Relaxed structures: Nb4VC5

The outermost plane of Nb on both faces of a (110) film of Nb4VC5 was replaced by Cr, Mo or Ta. The film has 30 atoms in its cell. They relaxed, at the in-plane lattice that an earlier step gave it.

A (110) film of Nb4VC5, about 9 Å thick ({321} on the underlying cubic axes), relaxed in PBEsol:
30
Lattice="5.3827 -0.0014 0 -1.7979 6.7128 0 0 0 21.2557" pbc="T T F"
C 1.136 0.563 6.704
Nb 3.201 3.932 6.674
C 4.008 2.164 7.116
Nb 0.38 5.614 7.266
C 1.407 3.636 7.545
V 5.013 0.394 7.837
Nb 2.219 1.681 8.234
C 4.022 5.074 8.244
Nb -0.412 3.113 8.843
C 1.371 6.488 8.843
C 0.391 1.186 9.451
Nb 2.274 4.588 9.453
C 3.155 2.589 10.038
Nb -0.471 6.004 10.077
V 4.034 0.719 10.628
C 0.444 4.076 10.628
Nb 1.358 2.148 11.179
C 3.115 5.56 11.217
C 2.295 0.252 11.805
Nb 3.996 3.561 11.803
C 4.899 1.662 12.412
Nb 1.299 5.038 12.413
C 2.248 3.076 13.012
Nb -1.332 6.471 13.022
V 3.055 1.043 13.419
C -0.519 4.516 13.71
Nb 0.507 2.537 13.99
C 2.262 5.986 14.139
C 1.549 0.875 14.552
Nb 3.069 4.218 14.581

A (110) film of Nb4VC5, about 9 Å thick ({321} on the underlying cubic axes), with Cr for the outermost Nb, spin-polarized, relaxed in PBEsol:
30
Lattice="5.3827 -0.0014 0 -1.7979 6.7128 0 0 0 20.9072" pbc="T T F"
C 1.144 0.57 6.546
Cr 3.183 3.841 6.782
C 4.002 2.191 6.973
Nb 0.365 5.597 7.073
C 1.437 3.641 7.375
V 5.004 0.407 7.651
Nb 2.214 1.654 8.057
C 4.014 5.063 8.052
Nb -0.4 3.12 8.666
C 1.363 6.48 8.656
C 0.391 1.187 9.277
Nb 2.264 4.597 9.288
C 3.161 2.582 9.883
Nb -0.466 6.004 9.908
V 4.034 0.719 10.454
C 0.444 4.076 10.454
Nb 1.353 2.147 10.999
C 3.109 5.568 11.024
C 2.295 0.252 11.631
Nb 4.006 3.552 11.619
Nb 1.287 5.031 12.241
C 4.907 1.67 12.251
C 2.256 3.087 12.855
Nb -1.327 6.497 12.85
V 3.064 1.03 13.256
C -0.549 4.511 13.532
Nb 0.522 2.554 13.834
C 2.268 5.959 13.935
Cr 3.087 4.309 14.126
C 1.541 0.868 14.362

A (110) film of Nb4VC5, about 9 Å thick ({321} on the underlying cubic axes), with Mo for the outermost Nb, relaxed in PBEsol:
30
Lattice="5.3827 -0.0014 0 -1.7979 6.7128 0 0 0 20.9072" pbc="T T F"
C 1.136 0.58 6.534
Mo 3.201 3.887 6.625
C 4.023 2.15 6.925
Nb 0.377 5.625 7.068
C 1.395 3.634 7.357
V 4.998 0.419 7.65
Nb 2.219 1.666 8.068
C 4.02 5.078 8.061
Nb -0.388 3.125 8.663
C 1.372 6.488 8.663
C 0.394 1.191 9.283
Nb 2.266 4.593 9.279
C 3.159 2.591 9.875
Nb -0.465 6.003 9.895
V 4.034 0.719 10.454
C 0.444 4.076 10.454
Nb 1.352 2.148 11.013
C 3.111 5.559 11.032
C 2.291 0.247 11.625
Nb 4.003 3.557 11.628
C 4.897 1.662 12.244
Nb 1.275 5.026 12.244
C 2.25 3.072 12.846
Nb -1.332 6.485 12.839
V 3.07 1.018 13.257
C -0.508 4.518 13.55
Nb 0.51 2.527 13.84
C 2.247 6 13.982
Mo 3.069 4.263 14.282
C 1.549 0.858 14.373

A (110) film of Nb4VC5, about 9 Å thick ({321} on the underlying cubic axes), with Ta for the outermost Nb, relaxed in PBEsol:
30
Lattice="5.3827 -0.0014 0 -1.7979 6.7128 0 0 0 20.9072" pbc="T T F"
C 1.144 0.569 6.531
Ta 3.187 3.96 6.513
C 4.003 2.189 6.937
Nb 0.39 5.615 7.084
C 1.408 3.634 7.379
V 5.02 0.388 7.649
Nb 2.226 1.681 8.062
C 4.015 5.068 8.066
Nb -0.41 3.111 8.674
C 1.369 6.489 8.668
C 0.392 1.186 9.271
Nb 2.262 4.592 9.299
C 3.156 2.585 9.865
Nb -0.473 6.007 9.898
V 4.034 0.719 10.454
C 0.444 4.076 10.454
Nb 1.36 2.144 11.009
C 3.114 5.565 11.042
C 2.293 0.252 11.636
Nb 4.008 3.558 11.608
C 4.9 1.661 12.24
Nb 1.297 5.04 12.233
C 2.254 3.082 12.841
Nb -1.339 6.47 12.845
V 3.048 1.049 13.258
C -0.52 4.518 13.528
Nb 0.497 2.536 13.823
C 2.267 5.961 13.97
C 1.541 0.87 14.376
Ta 3.083 4.19 14.394
